Relaxed structures: InN

In InN, a fraction x of the In atoms was replaced by Zr. Every composition used one cell of 8 atoms with 4 of these sites, and the atoms and the lattice relaxed.

ZrIn3N4 (Pm-3m), relaxed in PBE:
{"group": "Pm-3m", "cell": {"a": 4.724}, "sites": [["In", "3c", 0, 0.5, 0.5], ["N", "1b", 0.5, 0.5, 0.5], ["N", "3d", 0, 0, 0.5], ["Zr", "1a", 0, 0, 0]]}

ZrInN2 (P4/mmm), relaxed in PBE:
{"group": "P4/mmm", "cell": {"a": 3.289, "c": 4.762}, "sites": [["In", "1d", 0.5, 0.5, 0.5], ["N", "1b", 0, 0, 0.5], ["N", "1c", 0.5, 0.5, 0], ["Zr", "1a", 0, 0, 0]]}
